Relaxed structures: BiMnO3

Films of BiMnO3 with (100) faces were cut to different thicknesses. Each has the bulk's composition, and bare surfaces. The in-plane lattice was held at the bulk's, and all atoms relaxed.

BiMnO3 (Pnma), spin-polarized, relaxed in r2SCAN:
{"group": "Pnma", "cell": {"a": 5.631, "b": 7.778, "c": 5.422}, "sites": [["Bi", "4c", 0.0512, 0.25, 0.4922], ["Mn", "4a", 0, 0, 0], ["O", "4c", 0.0244, 0.75, 0.0882], ["O", "8d", 0.2006, 0.5423, 0.7014]]}

BiMnO3 (Pnma), spin-polarized, relaxed in PBEsol:
{"group": "Pnma", "cell": {"a": 5.593, "b": 7.727, "c": 5.406}, "sites": [["Bi", "4c", 0.0519, 0.25, 0.4909], ["Mn", "4a", 0, 0, 0], ["O", "4c", 0.0225, 0.75, 0.0855], ["O", "8d", 0.2034, 0.5419, 0.7027]]}

The (100) surface of BiMnO3 (Pnma), 5.6 Å film, spin-polarized, relaxed in r2SCAN:
20
Lattice="7.7755 0 0 0 5.4214 0 0 0 18.0725" pbc="T T F"
O 4.095 3.807 6.758
O 7.568 3.807 6.758
Bi 1.944 2.784 7.077
O 5.832 0.514 7.498
Mn 3.954 5.352 7.725
Mn 7.71 5.352 7.725
Bi 5.832 2.776 7.837
O 1.944 4.823 7.831
O 0.456 1.657 8.469
O 3.432 1.657 8.469
O 4.344 4.368 9.603
O 7.32 4.368 9.603
Bi 1.944 0.066 10.236
O 5.832 2.112 10.241
Mn 0.066 2.641 10.348
Mn 3.822 2.641 10.348
O 1.944 3.224 10.574
Bi 5.832 0.074 10.996
O 0.207 1.096 11.314
O 3.68 1.096 11.314

The (100) surface of BiMnO3 (Pnma), 5.6 Å film, spin-polarized, relaxed in PBEsol:
20
Lattice="7.7268 0 0 0 5.4062 0 0 0 18.0725" pbc="T T F"
O 4.056 3.799 6.764
O 7.534 3.799 6.764
Bi 1.932 2.775 7.093
O 5.795 0.497 7.524
Mn 3.931 5.335 7.727
Mn 7.659 5.335 7.727
O 1.932 4.842 7.83
Bi 5.795 2.77 7.873
O 0.437 1.642 8.496
O 3.426 1.642 8.496
O 4.301 4.345 9.577
O 7.29 4.345 9.577
Bi 1.932 0.067 10.199
O 5.795 2.139 10.242
Mn 0.068 2.632 10.345
Mn 3.796 2.632 10.345
O 1.932 3.2 10.548
Bi 5.795 0.072 10.98
O 0.193 1.096 11.308
O 3.67 1.096 11.308

The (100) surface of BiMnO3 (Pnma), 8.4 Å film, spin-polarized, relaxed in r2SCAN:
30
Lattice="7.7755 0 0 0 5.4214 0 0 0 20.8693" pbc="T T F"
O 4.109 3.653 6.683
O 7.554 3.653 6.683
Bi 1.944 2.633 7.019
O 5.832 0.386 7.435
Mn 3.948 5.216 7.611
Mn 7.715 5.216 7.611
O 1.944 4.704 7.695
Bi 5.832 2.619 7.802
O 0.472 1.504 8.43
O 3.416 1.504 8.43
O 4.189 4.31 9.466
O 7.475 4.31 9.466
Bi 1.944 0.07 10.022
O 5.832 2.221 10.239
Mn 0 2.711 10.435
Mn 3.888 2.711 10.435
O 1.944 3.201 10.631
Bi 5.832 5.351 10.847
O 0.301 1.111 11.403
O 3.587 1.111 11.403
O 4.36 3.918 12.44
O 7.303 3.918 12.44
Bi 1.944 2.802 13.067
O 5.832 0.717 13.174
Mn 0.06 0.206 13.258
Mn 3.827 0.206 13.258
O 1.944 5.036 13.434
Bi 5.832 2.788 13.85
O 0.221 1.769 14.186
O 3.667 1.769 14.186

The (100) surface of BiMnO3 (Pnma), 8.4 Å film, spin-polarized, relaxed in PBEsol:
30
Lattice="7.7268 0 0 0 5.4062 0 0 0 20.8693" pbc="T T F"
O 4.07 3.666 6.702
O 7.52 3.666 6.702
Bi 1.932 2.645 7.052
O 5.795 0.389 7.469
Mn 3.927 5.221 7.628
Mn 7.664 5.221 7.628
O 1.932 4.745 7.701
Bi 5.795 2.633 7.847
O 0.449 1.51 8.474
O 3.414 1.51 8.474
O 4.161 4.292 9.454
O 7.43 4.292 9.454
Bi 1.932 0.081 10.017
O 5.795 2.226 10.252
Mn 0 2.703 10.435
Mn 3.863 2.703 10.435
O 1.932 3.18 10.617
Bi 5.795 5.325 10.852
O 0.297 1.114 11.416
O 3.566 1.114 11.416
O 4.312 3.896 12.395
O 7.278 3.896 12.395
Bi 1.932 2.773 13.022
Mn 0.063 0.185 13.241
Mn 3.8 0.185 13.241
O 5.795 0.661 13.169
O 1.932 5.017 13.401
Bi 5.795 2.761 13.818
O 0.207 1.74 14.167
O 3.657 1.74 14.167

The (100) surface of BiMnO3 (Pnma), 11.2 Å film, spin-polarized, relaxed in r2SCAN:
40
Lattice="7.7755 0 0 0 5.4214 0 0 0 23.6661" pbc="T T F"
O 4.116 3.715 6.628
O 7.547 3.715 6.628
Bi 1.944 2.696 6.98
O 5.832 0.464 7.369
O 1.944 4.77 7.643
Mn 3.951 5.283 7.555
Mn 7.713 5.283 7.555
Bi 5.832 2.7 7.743
O 0.475 1.56 8.385
O 3.413 1.56 8.385
O 4.194 4.382 9.398
O 7.469 4.382 9.398
Bi 1.944 0.147 9.969
O 5.832 2.273 10.208
Mn 3.893 2.791 10.391
Mn 7.77 2.791 10.391
O 1.944 3.253 10.531
Bi 5.832 0.046 10.786
O 0.314 1.202 11.403
O 3.573 1.202 11.403
O 4.202 3.912 12.263
O 7.461 3.912 12.263
Bi 1.944 2.756 12.88
O 5.832 0.542 13.136
Mn 0.006 0.081 13.276
Mn 3.882 0.081 13.276
O 1.944 4.983 13.458
Bi 5.832 2.858 13.697
O 0.306 1.671 14.268
O 3.581 1.671 14.268
O 4.363 4.271 15.281
O 7.3 4.271 15.281
Bi 1.944 5.41 15.924
O 5.832 2.059 16.023
Mn 0.063 2.572 16.111
Mn 3.825 2.572 16.111
O 1.944 3.175 16.297
Bi 5.832 5.406 16.686
O 0.229 1.005 17.038
O 3.659 1.005 17.038

The (100) surface of BiMnO3 (Pnma), 11.2 Å film, spin-polarized, relaxed in PBEsol:
40
Lattice="7.7268 0 0 0 5.4062 0 0 0 23.6661" pbc="T T F"
O 4.066 3.73 6.676
O 7.525 3.73 6.676
Bi 1.932 2.719 7.065
O 5.795 0.466 7.436
Mn 3.929 5.294 7.609
Mn 7.661 5.294 7.609
O 1.932 4.828 7.686
Bi 5.795 2.718 7.806
O 0.443 1.569 8.495
O 3.42 1.569 8.495
O 4.17 4.343 9.41
O 7.42 4.343 9.41
Bi 1.932 0.13 10.007
O 5.795 2.261 10.236
Mn 3.866 2.749 10.398
Mn 7.724 2.749 10.398
O 1.932 3.203 10.52
Bi 5.795 5.405 10.797
O 0.314 1.184 11.453
O 3.55 1.184 11.453
O 4.177 3.887 12.213
O 7.413 3.887 12.213
Bi 1.932 2.702 12.869
O 5.795 0.5 13.146
Mn 0.003 0.046 13.268
Mn 3.861 0.046 13.268
O 1.932 4.964 13.43
Bi 5.795 2.833 13.659
O 0.307 1.64 14.256
O 3.557 1.64 14.256
O 4.307 4.272 15.171
O 7.284 4.272 15.171
Bi 1.932 0.015 15.86
O 5.795 2.125 15.98
Mn 0.066 2.591 16.057
Mn 3.797 2.591 16.057
O 1.932 3.169 16.23
Bi 5.795 0.016 16.601
O 0.202 1.027 16.991
O 3.661 1.027 16.991
